Relaxed structures: Ir3Rh15Al17Ga

A second Ga atom was put on Al sites at different distances from the first, in Ga-doped IrRh5Al6. All runs used one cell of 36 atoms, in which the atoms and the lattice relaxed.

Ir3Rh15Al17Ga (Cm), relaxed in r2SCAN:
{"group": "Cm", "cell": {"a": 12.655, "b": 12.643, "c": 7.304, "beta": 125.24}, "sites": [["Al", "2a", 0.0831, 0, 0.4173], ["Al", "2a", 0.0832, 0.5, 0.9169], ["Al", "2a", 0.2502, 0.5, 0.7497], ["Al", "2a", 0.4163, 0.5, 0.5836], ["Al", "2a", 0.4175, 0, 0.0823], ["Al", "4b", 0.0826, 0.1674, 0.9159], ["Al", "4b", 0.0836, 0.3329, 0.4164], ["Al", "4b", 0.2498, 0.333, 0.2502], ["Al", "4b", 0.2502, 0.167, 0.7498], ["Al", "4b", 0.4168, 0.3329, 0.0832], ["Al", "4b", 0.417, 0.1674, 0.5845], ["Ga", "2a", 0.2493, 0, 0.2507], ["Ir", "2a", 0.0006, 0.5, 0.5003], ["Ir", "2a", 0.1665, 0, 0.8327], ["Ir", "2a", 0.3332, 0.5, 0.1667], ["Rh", "2a", 0.1668, 0.5, 0.3333], ["Rh", "2a", 0.3337, 0, 0.6673], ["Rh", "2a", 0.4994, 0.5, 0.9995], ["Rh", "4b", 0.0001, 0.3332, 0], ["Rh", "4b", 0.1665, 0.167, 0.3334], ["Rh", "4b", 0.1667, 0.3331, 0.8333], ["Rh", "4b", 0.3333, 0.3332, 0.6667], ["Rh", "4b", 0.3335, 0.167, 0.1666], ["Rh", "4b", 0.4999, 0.3331, 0.5]]}

Ir3Rh15Al17Ga (Cm), relaxed in PBEsol:
{"group": "Cm", "cell": {"a": 12.63, "b": 12.621, "c": 7.29, "beta": 125.23}, "sites": [["Al", "2a", 0.0831, 0.5, 0.917], ["Al", "2a", 0.0832, 0, 0.4172], ["Al", "2a", 0.2503, 0.5, 0.7496], ["Al", "2a", 0.4162, 0.5, 0.5837], ["Al", "2a", 0.4175, 0, 0.0823], ["Al", "4b", 0.0827, 0.1675, 0.916], ["Al", "4b", 0.0837, 0.3328, 0.4164], ["Al", "4b", 0.2498, 0.3329, 0.2502], ["Al", "4b", 0.2503, 0.1671, 0.7498], ["Al", "4b", 0.4168, 0.3328, 0.0832], ["Al", "4b", 0.4169, 0.1675, 0.5844], ["Ga", "2a", 0.2492, 0, 0.2507], ["Ir", "2a", 0.0005, 0.5, 0.5003], ["Ir", "2a", 0.1665, 0, 0.8329], ["Ir", "2a", 0.3332, 0.5, 0.1667], ["Rh", "2a", 0.1668, 0.5, 0.3333], ["Rh", "2a", 0.3336, 0, 0.6672], ["Rh", "2a", 0.4995, 0.5, 0.9996], ["Rh", "4b", 0.0001, 0.3332, 0], ["Rh", "4b", 0.1665, 0.1669, 0.3334], ["Rh", "4b", 0.1668, 0.3332, 0.8333], ["Rh", "4b", 0.3333, 0.3332, 0.6667], ["Rh", "4b", 0.3335, 0.1669, 0.1666], ["Rh", "4b", 0.4999, 0.3332, 0.5]]}

Ir3Rh15Al16Ga2 (C2/m), close pair, relaxed in r2SCAN:
{"group": "C2/m", "cell": {"a": 12.662, "b": 12.648, "c": 7.307, "beta": 125.23}, "sites": [["Al", "4i", 0.0835, 0.5, 0.4164], ["Al", "4i", 0.2491, 0.5, 0.2511], ["Al", "8j", 0.083, 0.3329, 0.917], ["Al", "8j", 0.0841, 0.1674, 0.4174], ["Al", "8j", 0.2496, 0.3325, 0.749], ["Ga", "4i", 0.0834, 0, 0.9163], ["Ir", "2c", 0, 0, 0.5], ["Ir", "4i", 0.1659, 0.5, 0.833], ["Rh", "2b", 0, 0.5, 0], ["Rh", "4g", 0, 0.1671, 0], ["Rh", "4h", 0, 0.3331, 0.5], ["Rh", "4i", 0.1675, 0, 0.3342], ["Rh", "8j", 0.1665, 0.3332, 0.3334], ["Rh", "8j", 0.167, 0.1671, 0.8332]]}

Ir3Rh15Al16Ga2 (C2/m), close pair, relaxed in PBEsol:
{"group": "C2/m", "cell": {"a": 12.637, "b": 12.626, "c": 7.293, "beta": 125.23}, "sites": [["Al", "4i", 0.0836, 0.5, 0.4163], ["Al", "4i", 0.249, 0.5, 0.2512], ["Al", "8j", 0.083, 0.3328, 0.917], ["Al", "8j", 0.0841, 0.1675, 0.4174], ["Al", "8j", 0.2496, 0.3324, 0.749], ["Ga", "4i", 0.0833, 0, 0.9164], ["Ir", "2c", 0, 0, 0.5], ["Ir", "4i", 0.166, 0.5, 0.8331], ["Rh", "2b", 0, 0.5, 0], ["Rh", "4g", 0, 0.167, 0], ["Rh", "4h", 0, 0.3332, 0.5], ["Rh", "4i", 0.1674, 0, 0.3339], ["Rh", "8j", 0.1665, 0.3332, 0.3333], ["Rh", "8j", 0.1669, 0.1669, 0.8332]]}

Ir3Rh15Al16Ga2 (P1), middle pair, relaxed in r2SCAN:
36
Lattice="-4.2194 -0.0002 5.9651 2.1124 -6.3251 5.9672 2.1121 6.3244 5.9666" pbc="T T T"
Ir -0.002 0 2.986
Al 0.002 -2.112 4.48
Al -2.103 0.006 4.468
Al -0.005 2.106 4.478
Rh 0.002 -4.215 5.966
Rh -2.106 -2.113 5.968
Rh 2.113 -2.11 5.967
Rh 0.006 0 5.967
Rh 2.113 2.106 5.972
Ga -2.109 0.001 7.446
Al 2.107 -4.209 7.453
Al 0.008 -2.118 7.455
Al 2.113 0.001 7.454
Al 0.008 2.117 7.455
Al 2.105 4.207 7.466
Rh 0.002 -4.214 8.947
Rh 2.111 -2.111 8.947
Rh -2.108 2.11 8.948
Rh 0.005 4.213 8.948
Rh -2.107 -2.113 8.953
Ir 0.006 -0.001 8.953
Rh 2.114 2.111 8.952
Al -2.107 -4.211 10.443
Al 0.003 -2.114 10.445
Al 2.108 0.005 10.446
Al 0.009 2.108 10.447
Ga -2.108 4.206 10.446
Al -2.109 0 10.456
Rh 0.003 -4.213 11.928
Rh 2.111 -2.11 11.933
Rh 0.004 0 11.932
Rh 4.219 0.003 11.931
Al 0.005 -2.112 13.41
Al 2.114 -0.001 13.418
Al 0.004 2.11 13.422
Ir 0.004 0.003 14.911

Ir3Rh15Al16Ga2 (P1), middle pair, relaxed in PBEsol:
36
Lattice="-4.2116 -0.0002 5.9535 2.1084 -6.3141 5.9555 2.108 6.3134 5.9549" pbc="T T T"
Ir -0.002 0 2.979
Al 0.002 -2.109 4.472
Al -2.099 0.005 4.461
Al -0.004 2.104 4.47
Rh 0.002 -4.208 5.955
Rh -2.103 -2.109 5.956
Rh 2.108 -2.106 5.955
Rh 0.005 0 5.956
Rh 2.109 2.103 5.959
Al 2.103 -4.201 7.439
Al 0.008 -2.115 7.44
Ga -2.105 0.001 7.431
Al 2.109 0.001 7.438
Al 0.007 2.114 7.44
Al 2.101 4.199 7.45
Rh 0.002 -4.207 8.93
Rh -2.104 -2.107 8.935
Rh 2.107 -2.106 8.93
Ir 0.005 -0.001 8.935
Rh -2.104 2.105 8.931
Rh 2.11 2.106 8.935
Rh 0.004 4.207 8.931
Al -2.104 -4.203 10.423
Al 0.003 -2.111 10.425
Al -2.105 -0.001 10.436
Al 2.104 0.005 10.427
Al 0.009 2.105 10.426
Ga -2.104 4.198 10.426
Rh 0.003 -4.206 11.906
Rh 2.108 -2.106 11.909
Rh 0.003 0 11.909
Rh 4.212 0.002 11.908
Al 0.005 -2.109 13.384
Al 2.11 -0.001 13.391
Al 0.004 2.107 13.396
Ir 0.003 0.002 14.883

Ir3Rh15Al16Ga2 (C2/m), far pair, relaxed in r2SCAN:
{"group": "C2/m", "cell": {"a": 12.66, "b": 12.649, "c": 7.307, "beta": 125.23}, "sites": [["Al", "4i", 0.0827, 0.5, 0.9177], ["Al", "4i", 0.0832, 0, 0.4173], ["Al", "8j", 0.0827, 0.1675, 0.9158], ["Al", "8j", 0.0831, 0.3325, 0.4154], ["Al", "8j", 0.2498, 0.333, 0.2502], ["Ga", "4i", 0.2494, 0, 0.2507], ["Ir", "2d", 0, 0.5, 0.5], ["Ir", "4i", 0.1666, 0, 0.8327], ["Rh", "2a", 0, 0, 0], ["Rh", "4g", 0, 0.3332, 0], ["Rh", "4h", 0, 0.1669, 0.5], ["Rh", "4i", 0.1665, 0.5, 0.3326], ["Rh", "8j", 0.1666, 0.167, 0.3334], ["Rh", "8j", 0.1666, 0.333, 0.8334]]}

Ir3Rh15Al16Ga2 (C2/m), far pair, relaxed in PBEsol:
{"group": "C2/m", "cell": {"a": 12.635, "b": 12.627, "c": 7.293, "beta": 125.23}, "sites": [["Al", "4i", 0.0826, 0.5, 0.9177], ["Al", "4i", 0.0833, 0, 0.4171], ["Al", "8j", 0.0827, 0.1676, 0.9159], ["Al", "8j", 0.0831, 0.3324, 0.4155], ["Al", "8j", 0.2498, 0.3329, 0.2502], ["Ga", "4i", 0.2493, 0, 0.2508], ["Ir", "2d", 0, 0.5, 0.5], ["Ir", "4i", 0.1666, 0, 0.8329], ["Rh", "2a", 0, 0, 0], ["Rh", "4g", 0, 0.3332, 0], ["Rh", "4h", 0, 0.1668, 0.5], ["Rh", "4i", 0.1665, 0.5, 0.3328], ["Rh", "8j", 0.1666, 0.1669, 0.3334], ["Rh", "8j", 0.1666, 0.3331, 0.8334]]}
